Trigonal Y2Tl2SSe3 from first principles

The starting structure is a calculated one from the Open Quantum Materials Database.

Method
r2SCAN: meta-GGA DFT (our DFT code), gave the structure
HSE06: hybrid DFT (our DFT code), at the r2SCAN geometry
PBEsol: plane-wave DFT (our DFT code), relaxed for itself
PET-OMAD-S: machine-learned potential, relaxed for itself

Computing times, on virtual CPUs of a shared AMD EPYC server
Method | k-points | One run
r2SCAN (our DFT code) | 7×7×2 | 47 s on 1 CPU
PBEsol (our DFT code) | 7×7×2 | 29 s on 1 CPU
rMGGAC (VASP) | 7×7×2 | not given
MS2 (GPAW) | 7×7×2 | not given
ωB97X (VASP) | 4×4×1 | not given
HSE06 (our DFT code) | 4×4×1 | 45 s on 1 CPU
HSE06+BSE (VASP) | 8×8×2 | not given
PET-OMAD-S | n/a | under 1 s on 1 CPU
One run is the wall time to compute the 8-atom cell from scratch, at fixed geometry with those k-points, plus any analysis of its bands, orbitals and charges, which differs between methods. The time of a method with +BSE in its name includes its semilocal bands and screening, but not the run whose gap it borrows.

Spin-orbit coupling is left out of the properties listed below, though the crystal holds Tl. The formation energy's elemental references include the S8 molecule.

Structure
The crystal is trigonal (P3m1). Its primitive cell in POSCAR format:
Y2Tl2SSe3
1.0
4.1209 0 0
-2.0604 3.5688 0
0 0 15.4381
S Se Y Tl
1 3 2 2
Direct
0.3333 0.6667 0.1482
0 0 0.3454
0 0 0.645
0.3333 0.6667 0.8527
0.6667 0.3333 0.24
0.6667 0.3333 0.7478
0 0 0.9998
0.3333 0.6667 0.4925

Properties
Property | Method and value
Band gap (eV) | r2SCAN gives 1.57, HSE06 gives 1.83, PBEsol gives 1.12
Formation energy (eV/atom) | r2SCAN gives −1.653, PBEsol gives −1.406, PET-OMAD-S gives −1.406
Volume per atom (Å³) | r2SCAN gives 28.38, PBEsol gives 27.05, PET-OMAD-S gives 27.04
Mean static permittivity | r2SCAN gives 21.7, PBEsol gives 22.0
Bulk modulus (GPa) | PBEsol gives 46, PET-OMAD-S gives 44
Harmonic-mean electron mass (m_e) | r2SCAN gives 0.452
Harmonic-mean hole mass (m_e) | r2SCAN gives 0.31, PBEsol gives 0.27

In r2SCAN the gap is indirect; the valence edge is mainly Se p and Tl s. ωB97X typically makes a semiconductor's gap 4.2 eV too wide. The hybrid ωB97X in the program VASP disagrees on the band gap, giving 5.67 eV. Excitons were added by the Bethe-Salpeter equation (HSE06+BSE, in VASP), on r2SCAN bands moved rigidly to the gap of HSE06. The equation's k-mesh and limited bands can put its refractive index 5% off, or 10% near the absorption edge. HSE06's gap is often 1 to 3 eV too narrow in a wide-gap crystal, and about 1 eV in a thin film, which puts the excitons too low by as much, and an index up to 15% too high. In HSE06+BSE, the mean refractive index at 589 nm is 3.21.

Stability
At 0 K, r2SCAN finds no imaginary vibration at the zone centre.